Relaxed structures: GaAs

In GaAs, one Ga atom in 18 was replaced by Al, Fe or Ge. All runs used one cell of 36 atoms, in which the atoms and the lattice relaxed.

Al substituting for Ga in GaAs (P3m1), 1 in 18, relaxed in PBEsol (GPAW):
{"group": "R3m", "cell": {"a": 12.036, "c": 19.806}, "sites": [["Al", "3a", 0, 0, 0.2219], ["As", "3a", 0, 0, 0.0137], ["As", "3a", 0, 0, 0.3465], ["As", "3a", 0, 0, 0.6803], ["As", "9b", 0.2219, 0.111, 0.1803], ["As", "9b", 0.2222, 0.4444, 0.1803], ["As", "9b", 0.2222, 0.4444, 0.5136], ["As", "18c", 0.0001, 0.3334, 0.0136], ["Ga", "3a", 0, 0, 0.5555], ["Ga", "3a", 0, 0, 0.8889], ["Ga", "9b", 0.222, 0.111, 0.3889], ["Ga", "9b", 0.2221, 0.4443, 0.7222], ["Ga", "9b", 0.2222, 0.4444, 0.3888], ["Ga", "18c", 0.0001, 0.3335, 0.5555]]}

Ge substituting for Ga in GaAs (P3m1), 1 in 18, relaxed in PBEsol (GPAW):
{"group": "R3m", "cell": {"a": 12.1, "c": 19.781}, "sites": [["As", "3a", 0, 0, 0.0146], ["As", "3a", 0, 0, 0.3472], ["As", "3a", 0, 0, 0.6804], ["As", "9b", 0.2205, 0.4411, 0.8472], ["As", "9b", 0.2214, 0.1107, 0.5129], ["As", "9b", 0.2215, 0.1107, 0.8475], ["As", "18c", 0.0009, 0.3341, 0.3474], ["Ga", "3a", 0, 0, 0.5553], ["Ga", "3a", 0, 0, 0.8895], ["Ga", "9b", 0.2214, 0.1107, 0.7225], ["Ga", "9b", 0.2214, 0.4429, 0.0543], ["Ga", "9b", 0.2222, 0.4443, 0.7215], ["Ga", "18c", 0.0006, 0.3317, 0.5558], ["Ge", "3a", 0, 0, 0.2207]]}
